Ti2W2CoCu3 (I4mm)

The starting structure is that of TiCu (P4/nmm), with 1/4 of the Cu replaced by Co and 1/2 of the Ti replaced by W in one ordered arrangement.

Method
We optimised the atoms and lattice with plane-wave PBE in VASP, keeping the symmetry. We then ran r2SCAN (GPAW) on the result. For comparison we relaxed it with the machine-learned potential MACE-MPA-0.

Computing times, on virtual CPUs of a shared server
Method | k-points | One run
PBE (VASP) | 9×9×9 | not given
r2SCAN (GPAW) | 9×9×9 | 9.6 min on 8 CPUs
MACE-MPA-0 | n/a | under 1 s on 1 CPU
One run is the wall time to compute the 8-atom cell from scratch, at fixed geometry with those k-points, plus any analysis of its bands, orbitals and charges, which differs between methods.

The density of states is a broadened average over interpolated bands, and can be 20% or more from the value at the Fermi level itself. The properties listed below are for a state with no moment on Co.

Structure
Tetragonal, I4mm (No. 107), with a = 4.407 Å, c = 11.519 Å
Ti 2a (0, 0, 0.9313), 2a (0, 0, 0.4297)
Co 2a (0, 0, 0.1799)
Cu 4b (0, 1/2, 0.3061), 2a (0, 0, 0.7003)
W 4b (0, 1/2, 0.0733)

Stability
At 0 K, MACE-MPA-0 finds it unstable, with imaginary vibration in a supercell of 64 atoms (down to 44i cm⁻¹). In PBE it is unstable against its elements.

Properties
Formation energy (eV/atom): PBE gives 0.065, MACE-MPA-0 gives 0.051
Volume per atom (Å³): PBE gives 13.98, MACE-MPA-0 gives 13.95
Bulk modulus (GPa): MACE-MPA-0 gives 192
Density of states at E_F (states/eV per atom): PBE gives 0.86, r2SCAN gives 0.77

It has no band gap in PBE, and the states at the Fermi level are mainly W d and Ti d.